Relaxed structures: In3Se2S

One point defect at a time was put into In3Se2S: Se-on-S antisite; S-on-Se antisite (site 2 of 2). The perfect cell has 36 atoms. Its lattice was held, and the atoms relaxed.

A neutral Se-on-S antisite in In3Se2S (C2/m), 36-atom cell, relaxed in r2SCAN+D3(BJ):
36
Lattice="-5.8163 -6.0752 -0.052 -5.8163 6.0752 -0.052 5.0254 0 -13.164" pbc="T T T"
Se 0.793 -4.052 -12.523
Se 0.801 0 -12.508
Se 0.793 4.052 -12.523
In -6.095 0 -11.195
In -0.27 -2.026 -11.133
In -0.27 2.026 -11.133
In -3.023 -2.018 -10.805
In -3.023 2.018 -10.805
In 2.792 0 -10.729
Se -4.085 -4.035 -9.416
Se -4.109 0 -9.422
Se -4.085 4.035 -9.416
Se -0.92 0 -8.126
S -0.923 -4.064 -8.003
S -0.923 4.064 -8.003
In -7.716 0 -6.784
In -1.923 -2.067 -6.728
In -1.923 2.067 -6.728
In -4.713 -2.029 -6.489
In -4.713 2.029 -6.489
In 1.129 0 -6.413
S -5.699 -4.051 -5.221
S -5.683 0 -5.221
S -5.699 4.051 -5.221
Se -2.515 -4.051 -3.862
Se -2.513 0 -3.865
Se -2.515 4.051 -3.862
In -3.579 -2.023 -2.48
In -9.396 0 -2.524
In -3.579 2.023 -2.48
In -6.328 -2.027 -2.155
In -6.328 2.027 -2.155
In -0.514 0 -2.103
Se -7.394 -4.05 -0.769
Se -7.389 0 -0.769
Se -7.394 4.05 -0.769

A neutral Se-on-S antisite in In3Se2S (C2/m), 36-atom cell, relaxed in rVV10:
36
Lattice="-5.9351 -6.2269 -0.0691 -5.9351 6.2269 -0.0691 5.0885 0 -13.0769" pbc="T T T"
Se 0.759 -4.156 -12.496
Se 0.77 0 -12.483
Se 0.759 4.156 -12.496
In -0.304 -2.077 -11.059
In -6.246 0 -11.129
In -0.304 2.077 -11.059
In -3.115 -2.072 -10.783
In -3.115 2.072 -10.783
In 2.819 0 -10.686
Se -4.182 -4.136 -9.344
Se -4.199 0 -9.348
Se -4.182 4.136 -9.344
Se -0.973 0 -8.12
S -0.977 -4.166 -7.997
S -0.977 4.166 -7.997
In -7.888 0 -6.756
In -1.977 -2.123 -6.675
In -1.977 2.123 -6.675
In -4.832 -2.079 -6.49
In -4.832 2.079 -6.49
In 1.132 0 -6.387
S -5.818 -4.149 -5.177
S -5.804 0 -5.182
S -5.818 4.149 -5.177
Se -2.597 -4.152 -3.879
Se -2.595 0 -3.884
Se -2.597 4.152 -3.879
In -9.599 0 -2.506
In -3.662 -2.073 -2.447
In -3.662 2.073 -2.447
In -6.47 -2.078 -2.181
In -6.47 2.078 -2.181
In -0.539 0 -2.11
Se -7.536 -4.151 -0.741
Se -7.529 0 -0.742
Se -7.536 4.151 -0.741

A neutral S-on-Se antisite (site 2 of 2) in In3Se2S (C2/m), 36-atom cell, relaxed in r2SCAN+D3(BJ):
36
Lattice="-5.8163 -6.0752 -0.052 -5.8163 6.0752 -0.052 5.0254 0 -13.164" pbc="T T T"
Se 0.806 -4.065 -12.515
Se 0.781 0 -12.524
Se 0.806 4.065 -12.515
In -6.091 0 -11.171
In -0.273 -2.032 -11.142
In -0.273 2.032 -11.142
In -3.022 -2.024 -10.79
In 2.786 0 -10.752
In -3.022 2.024 -10.79
Se -4.099 -4.05 -9.42
Se -4.093 0 -9.405
Se -4.099 4.05 -9.42
S -0.924 -4.051 -8.016
S -0.922 0 -8.017
S -0.924 4.051 -8.016
In -1.906 -2.024 -6.753
In -7.725 0 -6.803
In -1.906 2.024 -6.753
In -4.706 -2.025 -6.504
In -4.706 2.025 -6.504
In 1.11 0 -6.448
S -5.69 -4.049 -5.241
S -5.689 0 -5.239
S -5.69 4.049 -5.241
Se -2.525 -4.048 -3.847
Se -2.503 0 -3.844
Se -2.525 4.048 -3.847
In -3.586 -2.019 -2.465
In -9.376 0 -2.493
In -3.586 2.019 -2.465
In -6.344 -1.985 -2.134
In -0.503 0 -2.075
In -6.344 1.985 -2.134
S -7.384 0 -0.885
Se -7.392 -4.034 -0.756
Se -7.392 4.034 -0.756

A neutral S-on-Se antisite (site 2 of 2) in In3Se2S (C2/m), 36-atom cell, relaxed in rVV10:
36
Lattice="-5.9351 -6.2269 -0.0691 -5.9351 6.2269 -0.0691 5.0885 0 -13.0769" pbc="T T T"
Se 0.772 -4.166 -12.489
Se 0.752 0 -12.496
Se 0.772 4.166 -12.489
In -0.306 -2.08 -11.066
In -6.242 0 -11.107
In -0.306 2.08 -11.066
In -3.113 -2.074 -10.77
In -3.113 2.074 -10.77
In 2.814 0 -10.709
Se -4.194 -4.149 -9.348
Se -4.184 0 -9.333
Se -4.194 4.149 -9.348
S -0.979 -4.153 -8.006
S -0.976 0 -8.008
S -0.979 4.153 -8.006
In -7.899 0 -6.769
In -1.961 -2.074 -6.703
In -1.961 2.074 -6.703
In -4.825 -2.076 -6.502
In -4.825 2.076 -6.502
In 1.109 0 -6.429
S -5.81 -4.151 -5.198
S -5.809 0 -5.197
S -5.81 4.151 -5.198
Se -2.606 -4.152 -3.864
Se -2.584 0 -3.866
Se -2.606 4.152 -3.864
In -9.576 0 -2.471
In -3.67 -2.07 -2.436
In -3.67 2.07 -2.436
In -6.486 -2.031 -2.157
In -6.486 2.031 -2.157
In -0.526 0 -2.087
S -7.524 0 -0.861
Se -7.534 -4.135 -0.731
Se -7.534 4.135 -0.731
